Relaxed structures: Sc6FeSb2

In Sc6FeSb2, one Sb atom in 6 was replaced by Ge, Sn or Pb. All runs used one cell of 27 atoms, in which the atoms and the lattice relaxed.

Sc6FeSb2 (P-62m), relaxed in PBEsol (VASP):
{"group": "P-62m", "cell": {"a": 7.564, "c": 3.837}, "sites": [["Fe", "1b", 0, 0, 0.5], ["Sb", "2c", "1/3", "2/3", 0], ["Sc", "3f", 0, 0.7682, 0], ["Sc", "3g", 0, 0.3893, 0.5]]}

Sc6FeSb2 (started in P-62m), relaxed in r2SCAN (VASP):
{"group": "P31m", "cell": {"a": 7.633, "c": 3.907}, "sites": [["Fe", "1a", 0, 0, 0.5001], ["Sb", "2b", "1/3", "2/3", 0.9999], ["Sc", "3c", 0, 0.2312, 0.0002], ["Sc", "3c", 0, 0.611, 0.4999]]}

Ge substituting for Sb in Sc6FeSb2 (P-62m), 1 in 6, relaxed in PBEsol (VASP):
{"group": "R3", "cell": {"a": 13.004, "c": 11.525}, "sites": [["Fe", "9b", 0.0062, 0.6673, 0.8334], ["Ge", "3a", 0, 0, 0.3353], ["Sb", "3a", 0, 0, 0.6682], ["Sb", "3a", 0, 0, 0.9968], ["Sb", "9b", 0.0014, 0.3338, 0.6665], ["Sc", "9b", 0.0686, 0.1966, 0.4973], ["Sc", "9b", 0.0692, 0.1959, 0.1709], ["Sc", "9b", 0.0754, 0.2057, 0.8319], ["Sc", "9b", 0.1532, 0.7429, 0.6622], ["Sc", "9b", 0.1533, 0.7445, 0.3343], ["Sc", "9b", 0.1595, 0.7433, 0.0034]]}

Ge substituting for Sb in Sc6FeSb2 (P-62m), 1 in 6, relaxed in r2SCAN (VASP):
{"group": "R3", "cell": {"a": 13.122, "c": 11.725}, "sites": [["Fe", "9b", 0.0101, 0.6691, 0.8334], ["Ge", "3a", 0, 0, 0.3362], ["Sb", "3a", 0, 0, 0.668], ["Sb", "3a", 0, 0, 0.9961], ["Sb", "9b", 0.0011, 0.3338, 0.6664], ["Sc", "9b", 0.068, 0.196, 0.4975], ["Sc", "9b", 0.0688, 0.1947, 0.1718], ["Sc", "9b", 0.0759, 0.2063, 0.8309], ["Sc", "9b", 0.1521, 0.7439, 0.3344], ["Sc", "9b", 0.1535, 0.7432, 0.6608], ["Sc", "9b", 0.1592, 0.7432, 0.0047]]}

Sn substituting for Sb in Sc6FeSb2 (P-62m), 1 in 6, relaxed in PBEsol (VASP):
{"group": "R3", "cell": {"a": 13.097, "c": 11.541}, "sites": [["Fe", "9b", 0.0007, 0.6671, 0.5], ["Sb", "3a", 0, 0, 0.3329], ["Sb", "3a", 0, 0, 0.6668], ["Sb", "9b", 0.0005, 0.3334, 0.3333], ["Sc", "9b", 0.0729, 0.2031, 0.8335], ["Sc", "9b", 0.073, 0.2034, 0.1668], ["Sc", "9b", 0.0734, 0.2029, 0.4997], ["Sc", "9b", 0.1538, 0.7435, 0.3328], ["Sc", "9b", 0.1541, 0.7437, 0], ["Sc", "9b", 0.1556, 0.7441, 0.6672], ["Sn", "3a", 0, 0, 0.0003]]}

Sn substituting for Sb in Sc6FeSb2 (P-62m), 1 in 6, relaxed in r2SCAN (VASP):
{"group": "R3", "cell": {"a": 13.214, "c": 11.754}, "sites": [["Fe", "9b", 0.002, 0.6673, 0.8334], ["Sb", "3a", 0, 0, 0.6665], ["Sb", "3a", 0, 0, 0.9993], ["Sb", "9b", 0, 0.3338, 0.3333], ["Sc", "9b", 0.0728, 0.2024, 0.1669], ["Sc", "9b", 0.0728, 0.203, 0.5004], ["Sc", "9b", 0.0739, 0.2033, 0.8326], ["Sc", "9b", 0.1533, 0.7433, 0.6655], ["Sc", "9b", 0.1533, 0.7433, 0.3335], ["Sc", "9b", 0.1556, 0.7441, 0.0011], ["Sn", "3a", 0, 0, 0.3341]]}

Pb substituting for Sb in Sc6FeSb2 (P-62m), 1 in 6, relaxed in PBEsol (VASP):
{"group": "R3", "cell": {"a": 13.115, "c": 11.552}, "sites": [["Fe", "9b", 0.0008, 0.6671, 0.1667], ["Pb", "3a", 0, 0, 0], ["Sb", "3a", 0, 0, 0.3326], ["Sb", "3a", 0, 0, 0.6674], ["Sb", "9b", 0, 0.3332, 0.3333], ["Sc", "9b", 0.073, 0.2024, 0.5], ["Sc", "9b", 0.0738, 0.205, 0.8321], ["Sc", "9b", 0.074, 0.2051, 0.1678], ["Sc", "9b", 0.154, 0.7437, 0.3338], ["Sc", "9b", 0.1542, 0.7435, 0.9998], ["Sc", "9b", 0.1546, 0.7441, 0.6664]]}

Pb substituting for Sb in Sc6FeSb2 (P-62m), 1 in 6, relaxed in r2SCAN (VASP):
{"group": "R3", "cell": {"a": 13.23, "c": 11.765}, "sites": [["Fe", "9b", 0, 0.6667, 0.5], ["Pb", "3a", 0, 0, 0.0001], ["Sb", "3a", 0, 0, 0.333], ["Sb", "3a", 0, 0, 0.6668], ["Sb", "9b", 0, 0.3331, 0.3333], ["Sc", "9b", 0.0735, 0.2028, 0.4999], ["Sc", "9b", 0.0736, 0.2045, 0.168], ["Sc", "9b", 0.0736, 0.2045, 0.832], ["Sc", "9b", 0.1533, 0.7433, 0.3334], ["Sc", "9b", 0.1536, 0.7431, 0], ["Sc", "9b", 0.1548, 0.7442, 0.6667]]}
